Tetragonal YPt2Ga2 from first principles

This crystal was built from LaPt2Ge2 (P4/nmm) by replacing Ge by Ga, then replacing La by Y.

We optimised the atoms and lattice with plane-wave r2SCAN in VASP, keeping the symmetry. For comparison we relaxed it with PBEsol (VASP) and the machine-learned potential SevenNet-0.

Computing times, on virtual CPUs of a shared AMD EPYC server
Method | k-points | One run
r2SCAN (VASP) | 7×7×3 | 3 min on 4 CPUs
PBEsol (VASP) | 7×7×3 | 2.5 min on 2 CPUs
v2-sregTM (VASP) | 7×7×3 | 6.5 min on 2 CPUs
TPSS (VASP) | 7×7×3 | 6.1 min on 2 CPUs
SevenNet-0 | n/a | under 1 s on 1 CPU
One run is the wall time to compute the 10-atom cell from scratch, at fixed geometry with those k-points, plus any analysis of its bands, orbitals and charges, which differs between methods.

The density of states is a broadened average over interpolated bands, and can be 20% or more from the value at the Fermi level itself.

The crystal is tetragonal (P4/nmm). Its primitive cell in JSON:
{"lattice_angstrom": [[4.1237, 0.0, 0.0], [0.0, 4.1237, 0.0], [0.0, 0.0, 10.7367]], "species": ["Ga", "Ga", "Ga", "Ga", "Y", "Y", "Pt", "Pt", "Pt", "Pt"], "fractional": [[0.0, 0.0, 0.5], [0.5, 0.5, 0.5], [0.5, 0.0, 0.8653], [0.0, 0.5, 0.1347], [0.5, 0.0, 0.2542], [0.0, 0.5, 0.7458], [0.0, 0.0, 0.0], [0.5, 0.5, 0.0], [0.5, 0.0, 0.6385], [0.0, 0.5, 0.3615]]}

Property | Method and value
Formation energy (eV/atom) | r2SCAN gives −1.060, PBEsol gives −0.964, SevenNet-0 gives −0.959
Volume per atom (Å³) | r2SCAN gives 18.26, PBEsol gives 17.94, SevenNet-0 gives 18.75
Bulk modulus (GPa) | SevenNet-0 gives 121
Density of states within 0.4 eV of E_F (states/eV per atom) | r2SCAN gives 0.46, PBEsol gives 0.49

It has no band gap in r2SCAN.

At 0 K, SevenNet-0 finds no imaginary vibration in a supercell of 40 atoms.